Relaxed structures: AgBS2

Films of AgBS2 with (001) faces were cut to different thicknesses. Each has the bulk's composition, and bare surfaces. Indices refer to the conventional cell of the ordered crystal (C2/c). The in-plane lattice was held at the bulk's, and all atoms relaxed.

AgBS2 (C2/c), relaxed in r2SCAN:
{"group": "C2/c", "cell": {"a": 7.57, "b": 9.081, "c": 5.206, "beta": 117.8}, "sites": [["Ag", "4e", 0, 0.0905, 0.75], ["B", "4e", 0, 0.4955, 0.75], ["S", "8f", 0.1462, 0.3868, 0.104]]}

AgBS2 (C2/c), relaxed in PBEsol:
{"group": "C2/c", "cell": {"a": 7.446, "b": 8.943, "c": 5.187, "beta": 117.18}, "sites": [["Ag", "4e", 0, 0.0903, 0.75], ["B", "4e", 0, 0.4953, 0.75], ["S", "8f", 0.1471, 0.3852, 0.1015]]}

AgBS2 (C2/c), relaxed in HSE06 (doubtful: it relaxed to a cell whose proportions differ from the given one's by over 8%):
{"group": "C2/c", "cell": {"a": 7.348, "b": 9.883, "c": 5.232, "beta": 114.59}, "sites": [["Ag", "4e", 0, 0.0969, 0.75], ["B", "4e", 0, 0.4982, 0.75], ["S", "8f", 0.1418, 0.3949, 0.0849]]}

The (001) surface of AgBS2 (C2/c), 4.6 Å film, relaxed in r2SCAN:
8
Lattice="5.9103 -0.0634 0 -0.9992 5.8256 0 0 0 16.6511" pbc="T T F"
S 3.148 1.569 6.453
Ag 4.301 3.532 7.217
B 1.83 1.296 7.539
S -0.252 5.579 7.821
S 1.031 2.333 8.83
B -0.051 0.79 9.112
Ag 2.388 4.316 9.435
S 4.54 0.454 10.198

The (001) surface of AgBS2 (C2/c), 4.6 Å film, relaxed in PBEsol:
8
Lattice="5.8179 -0.0674 0 -0.9885 5.7337 0 0 0 16.6511" pbc="T T F"
S 3.153 1.512 6.457
Ag 4.264 3.446 7.249
B 1.823 1.252 7.536
S -0.25 5.459 7.866
S 1.011 2.327 8.785
B -0.074 0.8 9.115
Ag 2.314 4.272 9.403
S 4.414 0.473 10.194

The (001) surface of AgBS2 (C2/c), 4.6 Å film, relaxed in HSE06:
8
Lattice="6.1533 -0.4191 0 -1.3889 6.0092 0 0 0 16.6511" pbc="T T F"
S 3.024 1.475 6.334
Ag 4.15 3.479 6.994
B 1.761 1.239 7.49
S -0.64 5.707 7.896
S 0.976 2.326 8.755
B -0.036 0.786 9.161
Ag 2.34 4.136 9.657
S 4.855 0.13 10.317

The (001) surface of AgBS2 (C2/c), 6.9 Å film, relaxed in r2SCAN:
12
Lattice="5.9103 -0.0634 0 -0.9992 5.8256 0 0 0 18.9619" pbc="T T F"
S 2.981 1.971 6.434
Ag 4.13 3.916 7.279
B 1.702 1.478 7.498
S 0.11 5.542 7.853
S 0.711 2.351 8.788
B 0.513 0.571 9.481
Ag 2.093 4.198 9.481
S 4.697 0.03 10.174
S 1.451 0.117 11.109
B 4.717 5.015 11.464
Ag 2.694 2.232 11.683
S 4.433 3.674 12.528

The (001) surface of AgBS2 (C2/c), 6.9 Å film, relaxed in PBEsol:
12
Lattice="5.8179 -0.0674 0 -0.9885 5.7337 0 0 0 18.9619" pbc="T T F"
S 2.944 1.938 6.409
Ag 4.076 3.827 7.297
B 1.668 1.453 7.483
S 0.091 5.428 7.863
S 0.684 2.333 8.769
B 0.5 0.565 9.481
Ag 2.043 4.141 9.481
S 4.602 0.035 10.193
S 1.452 0.13 11.099
B 4.637 4.938 11.479
Ag 2.675 2.184 11.665
S 4.361 3.6 12.553

The (001) surface of AgBS2 (C2/c), 6.9 Å film, relaxed in HSE06:
12
Lattice="6.1533 -0.4191 0 -1.3889 6.0092 0 0 0 18.9619" pbc="T T F"
S 2.867 1.824 6.256
Ag 4.095 3.73 7.042
B 1.676 1.363 7.427
S -0.269 5.626 7.896
S 0.701 2.27 8.694
B 0.511 0.542 9.481
Ag 1.771 4.294 9.481
S 4.988 -0.338 10.268
S 1.521 0.087 11.066
B 4.65 4.852 11.535
Ag 2.696 2.088 11.92
S 4.384 3.603 12.706

The (001) surface of AgBS2 (C2/c), 9.2 Å film, relaxed in r2SCAN:
16
Lattice="5.9103 -0.0634 0 -0.9992 5.8256 0 0 0 21.2726" pbc="T T F"
S 3.158 1.74 6.422
Ag 4.29 3.709 7.235
B 1.865 1.312 7.498
S 0.14 5.431 7.876
S 0.962 2.256 8.794
B 0.565 0.487 9.483
Ag 2.347 4.079 9.567
S 4.685 0.202 10.142
S 0.438 5.809 11.131
Ag 2.776 1.932 11.706
B 4.558 5.524 11.79
S 4.161 3.755 12.479
S 4.983 0.58 13.397
B 3.259 4.699 13.774
Ag 0.833 2.302 14.038
S 1.965 4.271 14.85

The (001) surface of AgBS2 (C2/c), 9.2 Å film, relaxed in PBEsol:
16
Lattice="5.8179 -0.0674 0 -0.9885 5.7337 0 0 0 21.2726" pbc="T T F"
S 3.114 1.714 6.394
Ag 4.214 3.635 7.248
B 1.824 1.287 7.479
S 0.112 5.319 7.878
S 0.932 2.234 8.776
B 0.549 0.478 9.478
Ag 2.282 4.01 9.592
S 4.588 0.195 10.16
S 0.45 5.716 11.113
Ag 2.756 1.901 11.681
B 4.489 5.433 11.794
S 4.106 3.677 12.497
S 4.926 0.592 13.395
B 3.214 4.624 13.794
Ag 0.824 2.276 14.024
S 1.924 4.197 14.878

The (001) surface of AgBS2 (C2/c), 9.2 Å film, relaxed in HSE06:
16
Lattice="6.1533 -0.4191 0 -1.3889 6.0092 0 0 0 21.2726" pbc="T T F"
S 3.022 1.523 6.219
Ag 4.197 3.479 6.979
B 1.802 1.142 7.391
S -0.301 5.482 7.893
S 0.93 2.15 8.655
B 0.527 0.442 9.457
Ag 2.158 4.031 9.494
S 4.921 -0.127 10.194
S 1.439 -0.051 11.079
Ag 2.812 1.8 11.779
B 4.443 5.389 11.816
S 4.04 3.682 12.617
S 5.272 0.349 13.38
B 3.168 4.689 13.881
Ag 0.773 2.353 14.293
S 1.948 4.308 15.053

The (001) surface of AgBS2 (C2/c), 11.6 Å film, relaxed in r2SCAN:
20
Lattice="5.9103 -0.0634 0 -0.9992 5.8256 0 0 0 23.5834" pbc="T T F"
S 3.052 1.877 6.445
Ag 4.205 3.83 7.263
B 1.758 1.428 7.512
S 0.097 5.521 7.888
S 0.802 2.348 8.789
B 0.488 0.57 9.491
Ag 2.217 4.16 9.533
S 4.632 0.191 10.165
S 1.389 0.154 11.145
Ag 2.667 2.122 11.792
B 4.521 5.516 11.792
S 4.408 3.696 12.438
S 4.886 0.489 13.419
Ag 0.583 2.244 14.051
B 3.855 4.52 14.092
S 2.149 3.928 14.794
S 4.814 4.058 15.696
B 3.209 3.13 16.072
Ag 1.225 0.334 16.32
S 2.97 1.781 17.138

The (001) surface of AgBS2 (C2/c), 11.6 Å film, relaxed in PBEsol:
20
Lattice="5.8179 -0.0674 0 -0.9885 5.7337 0 0 0 23.5834" pbc="T T F"
S 3.004 1.85 6.412
Ag 4.133 3.749 7.276
B 1.717 1.398 7.489
S 0.078 5.4 7.886
S 0.769 2.317 8.77
B 0.474 0.55 9.482
Ag 2.155 4.082 9.552
S 4.536 0.175 10.175
S 1.386 0.145 11.125
Ag 2.638 2.074 11.792
B 4.447 5.423 11.792
S 4.345 3.616 12.458
S 4.814 0.501 13.409
Ag 0.579 2.233 14.032
B 3.8 4.452 14.102
S 2.102 3.881 14.813
S 4.766 4.007 15.697
B 3.16 3.091 16.094
Ag 1.221 0.333 16.307
S 2.918 1.749 17.172

The (001) surface of AgBS2 (C2/c), 11.6 Å film, relaxed in HSE06:
20
Lattice="6.1533 -0.4191 0 -1.3889 6.0092 0 0 0 23.5834" pbc="T T F"
S 2.875 1.642 6.201
Ag 4.075 3.578 6.97
B 1.652 1.234 7.36
S -0.375 5.542 7.868
S 0.714 2.216 8.599
B 0.416 0.5 9.424
Ag 1.975 4.092 9.419
S 4.842 -0.189 10.194
S 1.372 0.107 11.042
Ag 2.71 1.955 11.792
B 4.399 5.34 11.792
S 4.322 3.568 12.541
S 5.164 0.189 13.389
Ag 0.483 2.342 14.165
B 3.783 4.45 14.16
S 2.136 3.883 14.984
S 4.832 4.012 15.716
B 3.254 3.113 16.223
Ag 1.323 0.35 16.613
S 3.045 1.841 17.383
